Relaxed structures: InSbSeTe2

A uniaxial stress strained InSbSeTe2 along [010]. Positive strain is tensile. Indices refer to the conventional cell of the ordered crystal (C2/m). The atoms and the rest of the lattice relaxed, so that the only stress is the imposed one.

InSbSeTe2 (C2/m), relaxed in rVV10 (our DFT code):
{"group": "C2/m", "cell": {"a": 19.974, "b": 4.263, "c": 7.453, "beta": 96.62}, "sites": [["In", "4i", 0.1627, 0, 0.0523], ["Sb", "4i", 0.1552, 0.5, 0.5581], ["Se", "4i", 0.2475, 0.5, 0.2212], ["Te", "4i", 0.0738, 0, 0.3593], ["Te", "4i", 0.075, 0.5, 0.8634]]}

InSbSeTe2 (C2/m), relaxed in optB88-vdW (VASP):
{"group": "C2/m", "cell": {"a": 20.04, "b": 4.227, "c": 7.381, "beta": 96.5}, "sites": [["In", "4i", 0.1632, 0, 0.0527], ["Sb", "4i", 0.1571, 0.5, 0.5591], ["Se", "4i", 0.2477, 0.5, 0.2212], ["Te", "4i", 0.0756, 0, 0.3605], ["Te", "4i", 0.0766, 0.5, 0.864]]}

InSbSeTe2 (C2/m), relaxed in BEEF-vdW (VASP):
{"group": "C2/m", "cell": {"a": 20.857, "b": 4.242, "c": 7.445, "beta": 96.3}, "sites": [["In", "4i", 0.1668, 0, 0.0525], ["Sb", "4i", 0.1577, 0.5, 0.5611], ["Se", "4i", 0.2472, 0.5, 0.2199], ["Te", "4i", 0.0808, 0, 0.363], ["Te", "4i", 0.0821, 0.5, 0.8658]]}

InSbSeTe2 (C2/m), +1% uniaxial strain along [010], relaxed in rVV10 (our DFT code):
{"group": "C2/m", "cell": {"a": 19.88, "b": 4.305, "c": 7.433, "beta": 96.73}, "sites": [["In", "4i", 0.1622, 0, 0.0516], ["Sb", "4i", 0.1555, 0.5, 0.5582], ["Se", "4i", 0.2479, 0.5, 0.2207], ["Te", "4i", 0.074, 0, 0.3599], ["Te", "4i", 0.0746, 0.5, 0.863]]}

InSbSeTe2 (C2/m), +1% uniaxial strain along [010], relaxed in BEEF-vdW (VASP):
{"group": "C2/m", "cell": {"a": 20.764, "b": 4.284, "c": 7.423, "beta": 96.34}, "sites": [["In", "4i", 0.1662, 0, 0.0523], ["Sb", "4i", 0.1581, 0.5, 0.5616], ["Se", "4i", 0.2477, 0.5, 0.2195], ["Te", "4i", 0.0811, 0, 0.364], ["Te", "4i", 0.0817, 0.5, 0.8658]]}

InSbSeTe2 (C2/m), +1% uniaxial strain along [010], relaxed in r2SCAN+D3(BJ) (our DFT code):
{"group": "C2/m", "cell": {"a": 20.098, "b": 4.194, "c": 7.288, "beta": 96.42}, "sites": [["In", "4i", 0.1657, 0, 0.053], ["Sb", "4i", 0.1579, 0.5, 0.5609], ["Se", "4i", 0.2475, 0.5, 0.218], ["Te", "4i", 0.0795, 0, 0.3616], ["Te", "4i", 0.08, 0.5, 0.8653]]}

InSbSeTe2 (C2/m), +1% uniaxial strain along [010], relaxed in HSE06+D3(BJ) (our DFT code):
{"group": "C2/m", "cell": {"a": 19.244, "b": 4.132, "c": 7.186, "beta": 96.8}, "sites": [["In", "4i", 0.1629, 0, 0.0531], ["Sb", "4i", 0.1565, 0.5, 0.5597], ["Se", "4i", 0.2474, 0.5, 0.2201], ["Te", "4i", 0.0743, 0, 0.3603], ["Te", "4i", 0.0744, 0.5, 0.862]]}

InSbSeTe2 (C2/m), +1% uniaxial strain along [010], relaxed in optB88-vdW (CP2K):
{"group": "C2/m", "cell": {"a": 20.161, "b": 4.294, "c": 7.442, "beta": 96.52}, "sites": [["In", "4i", 0.1638, 0, 0.0529], ["Sb", "4i", 0.1567, 0.5, 0.5591], ["Se", "4i", 0.2476, 0.5, 0.2188], ["Te", "4i", 0.076, 0, 0.36], ["Te", "4i", 0.0773, 0.5, 0.8653]]}

InSbSeTe2 (C2/m), +2% uniaxial strain along [010], relaxed in rVV10 (our DFT code):
{"group": "C2/m", "cell": {"a": 19.788, "b": 4.348, "c": 7.414, "beta": 96.86}, "sites": [["In", "4i", 0.1617, 0, 0.0509], ["Sb", "4i", 0.1558, 0.5, 0.5583], ["Se", "4i", 0.2482, 0.5, 0.2203], ["Te", "4i", 0.0742, 0.5, 0.8626], ["Te", "4i", 0.0742, 0, 0.3605]]}

InSbSeTe2 (C2/m), +2% uniaxial strain along [010], relaxed in BEEF-vdW (VASP):
{"group": "C2/m", "cell": {"a": 20.689, "b": 4.326, "c": 7.399, "beta": 96.36}, "sites": [["In", "4i", 0.1657, 0, 0.052], ["Sb", "4i", 0.1586, 0.5, 0.5621], ["Se", "4i", 0.2483, 0.5, 0.2191], ["Te", "4i", 0.0814, 0.5, 0.8658], ["Te", "4i", 0.0816, 0, 0.3651]]}

InSbSeTe2 (C2/m), +2% uniaxial strain along [010], relaxed in r2SCAN+D3(BJ) (our DFT code):
{"group": "C2/m", "cell": {"a": 20.016, "b": 4.236, "c": 7.268, "beta": 96.51}, "sites": [["In", "4i", 0.1653, 0, 0.0527], ["Sb", "4i", 0.1583, 0.5, 0.5613], ["Se", "4i", 0.2479, 0.5, 0.2175], ["Te", "4i", 0.0798, 0.5, 0.8651], ["Te", "4i", 0.0799, 0, 0.3625]]}

InSbSeTe2 (C2/m), +2% uniaxial strain along [010], relaxed in HSE06+D3(BJ) (our DFT code):
{"group": "C2/m", "cell": {"a": 19.165, "b": 4.173, "c": 7.167, "beta": 96.91}, "sites": [["In", "4i", 0.1624, 0, 0.0527], ["Sb", "4i", 0.1569, 0.5, 0.5599], ["Se", "4i", 0.2477, 0.5, 0.2194], ["Te", "4i", 0.0742, 0.5, 0.8617], ["Te", "4i", 0.0747, 0, 0.3611]]}

InSbSeTe2 (C2/m), +2% uniaxial strain along [010], relaxed in optB88-vdW (CP2K):
{"group": "C2/m", "cell": {"a": 20.079, "b": 4.337, "c": 7.422, "beta": 96.67}, "sites": [["In", "4i", 0.1634, 0, 0.0519], ["Sb", "4i", 0.157, 0.5, 0.5591], ["Se", "4i", 0.248, 0.5, 0.2184], ["Te", "4i", 0.0763, 0, 0.3603], ["Te", "4i", 0.0769, 0.5, 0.8648]]}

InSbSeTe2 (C2/m), +3% uniaxial strain along [010], relaxed in rVV10 (our DFT code):
{"group": "C2/m", "cell": {"a": 19.709, "b": 4.391, "c": 7.393, "beta": 96.95}, "sites": [["In", "4i", 0.1611, 0, 0.05], ["Sb", "4i", 0.1561, 0.5, 0.5584], ["Se", "4i", 0.2485, 0.5, 0.22], ["Te", "4i", 0.0738, 0.5, 0.8622], ["Te", "4i", 0.0745, 0, 0.3611]]}

InSbSeTe2 (C2/m), +3% uniaxial strain along [010], relaxed in optB88-vdW (VASP):
{"group": "C2/m", "cell": {"a": 19.774, "b": 4.353, "c": 7.322, "beta": 96.86}, "sites": [["In", "4i", 0.1616, 0, 0.0504], ["Sb", "4i", 0.1581, 0.5, 0.5597], ["Se", "4i", 0.2486, 0.5, 0.22], ["Te", "4i", 0.0754, 0.5, 0.8627], ["Te", "4i", 0.0763, 0, 0.3627]]}

InSbSeTe2 (C2/m), +3% uniaxial strain along [010], relaxed in BEEF-vdW (VASP):
{"group": "C2/m", "cell": {"a": 20.604, "b": 4.369, "c": 7.377, "beta": 96.36}, "sites": [["In", "4i", 0.165, 0, 0.0513], ["Sb", "4i", 0.1591, 0.5, 0.5626], ["Se", "4i", 0.2488, 0.5, 0.2186], ["Te", "4i", 0.081, 0.5, 0.8655], ["Te", "4i", 0.082, 0, 0.3661]]}

InSbSeTe2 (C2/m), +3% uniaxial strain along [010], relaxed in r2SCAN+D3(BJ) (our DFT code):
{"group": "C2/m", "cell": {"a": 19.936, "b": 4.278, "c": 7.248, "beta": 96.59}, "sites": [["In", "4i", 0.1648, 0, 0.0523], ["Sb", "4i", 0.1587, 0.5, 0.5617], ["Se", "4i", 0.2483, 0.5, 0.2169], ["Te", "4i", 0.0795, 0.5, 0.8649], ["Te", "4i", 0.0803, 0, 0.3635]]}

InSbSeTe2 (C2/m), +3% uniaxial strain along [010], relaxed in HSE06+D3(BJ) (our DFT code):
{"group": "C2/m", "cell": {"a": 19.078, "b": 4.214, "c": 7.149, "beta": 97.07}, "sites": [["In", "4i", 0.162, 0, 0.052], ["Sb", "4i", 0.1573, 0.5, 0.56], ["Se", "4i", 0.2479, 0.5, 0.2189], ["Te", "4i", 0.0738, 0.5, 0.8611], ["Te", "4i", 0.075, 0, 0.3618]]}

InSbSeTe2 (C2/m), +3% uniaxial strain along [010], other dimensions held, relaxed in rVV10 (our DFT code):
{"group": "C2/m", "cell": {"a": 19.97, "b": 4.391, "c": 7.453, "beta": 96.61}, "sites": [["In", "4i", 0.1622, 0, 0.0508], ["Sb", "4i", 0.1564, 0.5, 0.5601], ["Se", "4i", 0.2485, 0.5, 0.2191], ["Te", "4i", 0.0756, 0.5, 0.864], ["Te", "4i", 0.0763, 0, 0.3629]]}

InSbSeTe2 (C2/m), +3% uniaxial strain along [010], other dimensions held, relaxed in BEEF-vdW (VASP):
{"group": "C2/m", "cell": {"a": 20.855, "b": 4.369, "c": 7.445, "beta": 96.31}, "sites": [["In", "4i", 0.1663, 0, 0.0513], ["Sb", "4i", 0.1601, 0.5, 0.5636], ["Se", "4i", 0.2485, 0.5, 0.2172], ["Te", "4i", 0.0833, 0.5, 0.8653], ["Te", "4i", 0.0844, 0, 0.367]]}

InSbSeTe2 (C2/m), +3% uniaxial strain along [010], other dimensions held, relaxed in r2SCAN+D3(BJ) (our DFT code):
{"group": "C2/m", "cell": {"a": 20.179, "b": 4.278, "c": 7.309, "beta": 96.32}, "sites": [["In", "4i", 0.1659, 0, 0.0529], ["Sb", "4i", 0.1594, 0.5, 0.5632], ["Se", "4i", 0.2482, 0.5, 0.2157], ["Te", "4i", 0.0815, 0.5, 0.866], ["Te", "4i", 0.0824, 0, 0.3651]]}

InSbSeTe2 (C2/m), +3% uniaxial strain along [010], other dimensions held, relaxed in HSE06+D3(BJ) (our DFT code):
{"group": "C2/m", "cell": {"a": 19.322, "b": 4.214, "c": 7.208, "beta": 96.63}, "sites": [["In", "4i", 0.163, 0, 0.0526], ["Sb", "4i", 0.1579, 0.5, 0.5614], ["Se", "4i", 0.2479, 0.5, 0.218], ["Te", "4i", 0.0757, 0.5, 0.863], ["Te", "4i", 0.077, 0, 0.3637]]}

InSbSeTe2 (C2/m), +3% uniaxial strain along [010], other dimensions held, relaxed in optB88-vdW (CP2K):
{"group": "C2/m", "cell": {"a": 20.245, "b": 4.379, "c": 7.462, "beta": 96.39}, "sites": [["In", "4i", 0.1639, 0, 0.0521], ["Sb", "4i", 0.1579, 0.5, 0.5614], ["Se", "4i", 0.2482, 0.5, 0.2169], ["Te", "4i", 0.0784, 0.5, 0.8663], ["Te", "4i", 0.0785, 0, 0.3632]]}
